Relaxed structures: Sc3P

One point defect at a time was put into Sc3P: P vacancy; Sc vacancy (14-fold site). The perfect cell has 32 atoms. Its lattice was held, and the atoms relaxed.

Sc3P (Pnma), relaxed in r2SCAN+rVV10:
{"group": "Pnma", "cell": {"a": 6.779, "b": 8.409, "c": 5.741}, "sites": [["P", "4c", 0.1263, 0.75, 0.4271], ["Sc", "4c", 0.0261, 0.25, 0.14], ["Sc", "8d", 0.1751, 0.0501, 0.6501]]}

A neutral P vacancy in Sc3P (Pnma), 32-atom cell, relaxed in r2SCAN:
31
Lattice="-6.7877 0 -5.7663 6.7877 0 -5.7663 0 -8.4367 -5.7663" pbc="T T T"
P -0.858 -6.328 -14.034
Sc 1.221 -7.976 -13.566
Sc 1.221 -4.679 -13.566
Sc -2.169 -8.007 -12.386
Sc 4.495 -7.998 -12.396
Sc -2.169 -4.648 -12.386
Sc -0.179 -2.106 -12.345
P -4.248 -6.328 -11.989
Sc 0.257 -6.328 -10.681
Sc 2.202 -3.697 -10.635
Sc -3.129 -6.328 -9.547
Sc -1.184 -3.788 -9.507
Sc -1.22 -0.41 -9.521
Sc 3.538 -6.328 -9.442
P 0.851 -2.06 -9.05
P -0.854 -6.328 -8.189
Sc 1.197 -8.023 -7.794
Sc 1.197 -4.632 -7.794
Sc -3.585 -2.121 -7.814
Sc 3.203 -2.098 -7.814
Sc -2.293 -4.657 -6.63
Sc -0.179 -2.112 -6.579
P -2.526 -2.082 -5.353
P 4.261 -2.136 -5.353
Sc 0.126 -6.328 -5.021
Sc 2.203 -3.829 -4.899
Sc 2.202 -0.521 -4.868
Sc -4.585 -0.389 -4.899
Sc -1.22 -3.809 -3.755
Sc -1.184 -0.43 -3.741
P 0.851 -2.159 -3.283

A neutral P vacancy in Sc3P (Pnma), 32-atom cell, relaxed in PBEsol:
31
Lattice="-6.7802 0 -5.6352 6.7802 0 -5.6352 0 -8.2941 -5.6352" pbc="T T T"
P -0.834 -6.221 -13.736
Sc 1.228 -7.839 -13.259
Sc 1.228 -4.602 -13.259
Sc -2.15 -7.877 -12.102
Sc 4.474 -7.864 -12.112
Sc -2.15 -4.564 -12.102
Sc -0.172 -2.068 -12.008
P -4.208 -6.221 -11.734
Sc 0.26 -6.221 -10.46
Sc 2.193 -3.639 -10.393
Sc -3.114 -6.221 -9.299
Sc -1.183 -3.73 -9.283
Sc -1.228 -0.387 -9.308
Sc 3.524 -6.221 -9.167
P 0.818 -2.015 -8.842
P -0.822 -6.221 -7.984
Sc -3.583 -2.085 -7.688
Sc 3.197 -2.062 -7.688
Sc 1.202 -7.904 -7.619
Sc 1.202 -4.537 -7.619
Sc -2.306 -4.577 -6.476
Sc -0.172 -2.079 -6.373
P 4.233 -2.1 -5.234
P -2.547 -2.047 -5.234
Sc 0.127 -6.221 -4.978
Sc 2.203 -3.775 -4.788
Sc 2.193 -0.508 -4.757
Sc -4.577 -0.372 -4.788
Sc -1.228 -3.76 -3.673
Sc -1.183 -0.417 -3.648
P 0.818 -2.132 -3.207

A neutral P vacancy in Sc3P (Pnma), 32-atom cell, relaxed in r2SCAN+rVV10:
31
Lattice="-6.7789 0 -5.7408 6.7789 0 -5.7408 0 -8.4092 -5.7408" pbc="T T T"
P -0.854 -6.307 -13.968
Sc 1.222 -7.949 -13.506
Sc 1.222 -4.665 -13.506
Sc -2.169 -7.984 -12.331
Sc 4.482 -7.972 -12.339
Sc -2.169 -4.63 -12.331
Sc -0.174 -2.099 -12.28
P -4.241 -6.307 -11.941
Sc 0.253 -6.307 -10.645
Sc 2.2 -3.691 -10.59
Sc -3.128 -6.307 -9.498
Sc -1.181 -3.779 -9.463
Sc -1.217 -0.405 -9.478
Sc 3.529 -6.307 -9.391
P 0.847 -2.053 -9.013
P -0.851 -6.307 -8.149
Sc 1.195 -8 -7.761
Sc 1.195 -4.614 -7.761
Sc -3.575 -2.113 -7.791
Sc 3.204 -2.092 -7.791
Sc -2.297 -4.642 -6.598
Sc -0.174 -2.105 -6.539
P -2.525 -2.076 -5.325
P 4.254 -2.128 -5.325
Sc 0.121 -6.307 -5.01
Sc 2.201 -3.819 -4.878
Sc -4.578 -0.386 -4.878
Sc 2.2 -0.513 -4.849
Sc -1.217 -3.799 -3.738
Sc -1.181 -0.426 -3.722
P 0.847 -2.152 -3.272

A neutral Sc vacancy (14-fold site) in Sc3P (Pnma), 32-atom cell, relaxed in r2SCAN:
31
Lattice="-6.7877 0 -5.7663 6.7877 0 -5.7663 0 -8.4367 -5.7663" pbc="T T T"
P -0.841 -6.328 -14.061
Sc 1.218 -7.98 -13.459
Sc 1.218 -4.675 -13.459
Sc 4.545 -8.015 -12.455
Sc -2.158 -8.008 -12.432
Sc -2.158 -4.648 -12.432
Sc -0.191 -2.126 -12.357
P -4.188 -6.328 -12.046
P 2.559 -6.328 -11.806
Sc 0.192 -6.328 -10.685
Sc 2.226 -3.782 -10.609
Sc -3.108 -6.328 -9.573
Sc -1.143 -0.301 -9.622
Sc -1.183 -3.741 -9.53
Sc 3.43 -6.328 -9.249
P 0.843 -2.031 -9.078
P -0.892 -6.328 -8.277
Sc -3.592 -2.094 -7.839
Sc 3.195 -2.125 -7.839
Sc 1.09 -8.002 -7.679
Sc 1.09 -4.653 -7.679
Sc -2.243 -4.64 -6.689
Sc -0.191 -2.093 -6.591
P -2.537 -2.128 -5.363
P 4.251 -2.09 -5.363
Sc 2.215 -3.83 -4.917
Sc -4.573 -0.388 -4.917
Sc 2.226 -0.437 -4.843
Sc -1.143 -3.917 -3.856
Sc -1.183 -0.478 -3.764
P 0.843 -2.188 -3.311

A neutral Sc vacancy (14-fold site) in Sc3P (Pnma), 32-atom cell, relaxed in PBEsol:
31
Lattice="-6.7802 0 -5.6352 6.7802 0 -5.6352 0 -8.2941 -5.6352" pbc="T T T"
P -0.809 -6.221 -13.649
Sc 1.238 -7.862 -13.156
Sc 1.238 -4.579 -13.156
Sc -2.181 -7.906 -12.163
Sc 4.547 -7.869 -12.178
Sc -2.181 -4.535 -12.163
Sc -0.189 -2.096 -12.016
P -4.165 -6.221 -11.78
P 2.573 -6.221 -11.526
Sc 0.157 -6.221 -10.553
Sc 2.216 -3.736 -10.355
Sc -1.093 -0.246 -9.441
Sc -3.127 -6.221 -9.31
Sc -1.191 -3.683 -9.319
Sc 3.458 -6.221 -8.987
P 0.816 -2.016 -8.859
P -0.867 -6.221 -8.139
Sc -3.585 -2.059 -7.718
Sc 3.195 -2.088 -7.718
Sc 1.075 -7.873 -7.5
Sc 1.075 -4.568 -7.5
Sc -2.233 -4.572 -6.543
Sc -0.189 -2.052 -6.381
P -2.558 -2.113 -5.238
P 4.222 -2.034 -5.238
Sc 2.204 -3.766 -4.791
Sc -4.576 -0.381 -4.791
Sc 2.216 -0.411 -4.72
Sc -1.093 -3.901 -3.805
Sc -1.191 -0.464 -3.683
P 0.816 -2.131 -3.223

A neutral Sc vacancy (14-fold site) in Sc3P (Pnma), 32-atom cell, relaxed in r2SCAN+rVV10:
31
Lattice="-6.7789 0 -5.7408 6.7789 0 -5.7408 0 -8.4092 -5.7408" pbc="T T T"
P -0.838 -6.307 -13.989
Sc 1.217 -7.957 -13.4
Sc 1.217 -4.657 -13.4
Sc -2.16 -7.986 -12.381
Sc 4.541 -7.988 -12.4
Sc -2.16 -4.628 -12.381
Sc -0.188 -2.121 -12.292
P -4.184 -6.307 -11.994
P 2.558 -6.307 -11.756
Sc 0.186 -6.307 -10.655
Sc 2.225 -3.773 -10.56
Sc -1.132 -0.29 -9.588
Sc -3.115 -6.307 -9.518
Sc -1.181 -3.731 -9.489
Sc 3.427 -6.307 -9.199
P 0.84 -2.03 -9.037
P -0.889 -6.307 -8.246
Sc -3.581 -2.086 -7.816
Sc 3.198 -2.118 -7.816
Sc 1.084 -7.98 -7.643
Sc 1.084 -4.634 -7.643
Sc -2.238 -4.626 -6.659
Sc -0.188 -2.084 -6.551
P -2.537 -2.123 -5.335
P 4.242 -2.081 -5.335
Sc 2.21 -3.822 -4.892
Sc -4.569 -0.382 -4.892
Sc 2.225 -0.432 -4.819
Sc -1.132 -3.915 -3.847
Sc -1.181 -0.473 -3.748
P 0.84 -2.175 -3.296
